Computed properties of WCuRu3 (Cm)

WCuRu3 was built from WNi4 (I4/m) by replacing 75% of the Ni by Ru in an ordered pattern, then replacing Ni by Cu.

The geometry is from r2SCAN (VASP, 500 eV cutoff) under symmetry constraints. Values from the machine-learned potential PET-OMat-S follow a separate relaxation.

Computing times, on virtual CPUs of a shared AMD EPYC server
Method | k-points | One run
r2SCAN (VASP) | 12×12×12 | not given
r2SCAN (GPAW) | 12×12×12 | 17 min on 8 CPUs
PET-OMat-S | n/a | under 1 s on 1 CPU
One run is the wall time to compute the 5-atom cell from scratch, at fixed geometry with those k-points, plus any analysis of its bands, orbitals and charges, which differs between methods.

The density of states is a broadened average over interpolated bands, and can be 20% or more from the value at the Fermi level itself.

The crystal is monoclinic (Cm). Its primitive cell in extended XYZ format, in Å:
5
Lattice="-3.0629 3.0333 1.8972 3.0629 -3.0333 1.8972 2.9846 2.9547 -1.8972" pbc="T T T"
Ru 2.368 1.152 0
Ru 0.517 1.876 1.897
Ru 1.224 3.581 0
Cu 1.843 -0.632 1.897
W -0.062 5.92 0

Property | r2SCAN | PET-OMat-S
Formation energy (eV/atom) | 0.143 | 0.147
Volume per atom (Å³) | 13.74 | 13.94
Bulk modulus (GPa) | n/a | 256
Density of states at E_F (states/eV per atom) | 0.75 | n/a

It has no band gap in r2SCAN, and the states at the Fermi level are mainly Ru d.

At 0 K, PET-OMat-S finds no imaginary vibration in a supercell of 40 atoms. In r2SCAN it is unstable against its elements.